Relaxed structures: HfNb2Mo3N6

The amount of C in HfNb2Mo3N6 was varied, by putting it in place of one N atom (site 1 of 3) in cells of 48 and 12 atoms. In each cell the atoms and the lattice relaxed.

HfNb2Mo3N6 (P-6m2), relaxed in r2SCAN (VASP):
{"group": "P-6m2", "cell": {"a": 2.951, "c": 16.686}, "sites": [["Hf", "1f", "2/3", "1/3", 0.5], ["Mo", "1c", "1/3", "2/3", 0], ["Mo", "2h", "1/3", "2/3", 0.3321], ["N", "2g", 0, 0, 0.081], ["N", "2g", 0, 0, 0.2486], ["N", "2g", 0, 0, 0.4088], ["Nb", "2i", "2/3", "1/3", 0.1654]]}

HfNb2Mo3N6 (P-6m2), relaxed in PBEsol (VASP):
{"group": "P-6m2", "cell": {"a": 2.942, "c": 16.436}, "sites": [["Hf", "1f", "2/3", "1/3", 0.5], ["Mo", "1c", "1/3", "2/3", 0], ["Mo", "2h", "1/3", "2/3", 0.3323], ["N", "2g", 0, 0, 0.0811], ["N", "2g", 0, 0, 0.2485], ["N", "2g", 0, 0, 0.4091], ["Nb", "2i", "2/3", "1/3", 0.1653]]}

HfNb2Mo3N6 (P-6m2), relaxed in PBE (GPAW):
{"group": "P-6m2", "cell": {"a": 2.967, "c": 16.617}, "sites": [["Hf", "1f", "2/3", "1/3", 0.5], ["Mo", "1c", "1/3", "2/3", 0], ["Mo", "2h", "1/3", "2/3", 0.3316], ["N", "2g", 0, 0, 0.0812], ["N", "2g", 0, 0, 0.2478], ["N", "2g", 0, 0, 0.4083], ["Nb", "2i", "2/3", "1/3", 0.165]]}

C substituting for N (site 1 of 3) in HfNb2Mo3N6 (P-6m2), 4.17% C, relaxed in r2SCAN (VASP):
{"group": "P3m1", "cell": {"a": 5.901, "c": 16.697}, "sites": [["C", "1a", 0, 0, 0.1614], ["Hf", "1b", "1/3", "2/3", 0.5822], ["Hf", "3d", 0.3333, 0.1667, 0.5822], ["Mo", "1c", "2/3", "1/3", 0.0823], ["Mo", "1c", "2/3", "1/3", 0.4144], ["Mo", "1c", "2/3", "1/3", 0.7499], ["Mo", "3d", 0.1654, 0.3309, 0.0828], ["Mo", "3d", 0.1665, 0.333, 0.4141], ["Mo", "3d", 0.1666, 0.3333, 0.75], ["N", "1a", 0, 0, 0.0007], ["N", "1a", 0, 0, 0.3309], ["N", "1a", 0, 0, 0.4912], ["N", "1a", 0, 0, 0.6734], ["N", "1a", 0, 0, 0.8335], ["N", "3d", 0, 0.5, 0.8335], ["N", "3d", 0.0001, 0.5, 0.6733], ["N", "3d", 0.0001, 0.5001, 0.1631], ["N", "3d", 0.0003, 0.5001, 0.4912], ["N", "3d", 0.0008, 0.5004, 0.3315], ["N", "3d", 0.5007, 0.0013, 0.0009], ["Nb", "1b", "1/3", "2/3", 0.2479], ["Nb", "1b", "1/3", "2/3", 0.9168], ["Nb", "3d", 0.3329, 0.1664, 0.247], ["Nb", "3d", 0.3335, 0.1667, 0.9167]]}

C substituting for N (site 1 of 3) in HfNb2Mo3N6 (P-6m2), 4.17% C, relaxed in PBEsol (VASP):
{"group": "P3m1", "cell": {"a": 5.885, "c": 16.438}, "sites": [["C", "1a", 0, 0, 0.1617], ["Hf", "1b", "1/3", "2/3", 0.5822], ["Hf", "3d", 0.3333, 0.1667, 0.5822], ["Mo", "1c", "2/3", "1/3", 0.0824], ["Mo", "1c", "2/3", "1/3", 0.4146], ["Mo", "1c", "2/3", "1/3", 0.7498], ["Mo", "3d", 0.1659, 0.3317, 0.0827], ["Mo", "3d", 0.1665, 0.3331, 0.4144], ["Mo", "3d", 0.1666, 0.3333, 0.7498], ["N", "1a", 0, 0, 0.0004], ["N", "1a", 0, 0, 0.3309], ["N", "1a", 0, 0, 0.4916], ["N", "1a", 0, 0, 0.6729], ["N", "1a", 0, 0, 0.8335], ["N", "3d", 0, 0.5, 0.6729], ["N", "3d", 0, 0.5, 0.8335], ["N", "3d", 0.0002, 0.5001, 0.1633], ["N", "3d", 0.0002, 0.5001, 0.4916], ["N", "3d", 0.0009, 0.5004, 0.3313], ["N", "3d", 0.5006, 0.0012, 0.0007], ["Nb", "1b", "1/3", "2/3", 0.2478], ["Nb", "1b", "1/3", "2/3", 0.9167], ["Nb", "3d", 0.3332, 0.1666, 0.2471], ["Nb", "3d", 0.3334, 0.1667, 0.9167]]}

C substituting for N (site 1 of 3) in HfNb2Mo3N6 (P-6m2), 16.7% C, relaxed in r2SCAN (VASP):
12
Lattice="2.9546 0 0 -1.4773 2.5588 0 0 0 16.6989" pbc="T T T"
N 0 0 -0.002
Mo 0 1.706 1.395
C 0 0 2.694
Nb 1.477 0.853 4.111
N 0 0 5.574
Mo 0 1.706 6.914
N 0 0 8.221
Hf 1.477 0.853 9.726
N 0 0 11.237
Mo 0 1.706 12.524
N 0 0 13.908
Nb 1.477 0.853 15.307

C substituting for N (site 1 of 3) in HfNb2Mo3N6 (P-6m2), 16.7% C, relaxed in PBEsol (VASP):
12
Lattice="2.9464 0 0 -1.4732 2.5516 0 0 0 16.4412" pbc="T T T"
Mo 0 1.701 1.373
C 0 0 2.661
Nb 1.473 0.851 4.056
N 0 0 5.477
Mo 0 1.701 6.808
N 0 0 8.098
Hf 1.473 0.851 9.574
N 0 0 11.058
Mo 0 1.701 12.328
N 0 0 13.697
Nb 1.473 0.851 15.069
N 0 0 16.436

C substituting for N (site 1 of 3) in HfNb2Mo3N6 (P-6m2), 16.7% C, relaxed in PBE (GPAW):
12
Lattice="2.9707 0 0 -1.4853 2.5727 0 0 0 16.6223" pbc="T T T"
Mo 0 1.715 1.392
C 0 0 2.688
Nb 1.485 0.858 4.087
N 0 0 5.526
Mo 0 1.715 6.869
N 0 0 8.168
Hf 1.485 0.858 9.68
N 0 0 11.197
Mo 0 1.715 12.479
N 0 0 13.863
Nb 1.485 0.858 15.244
N 0 0 16.618
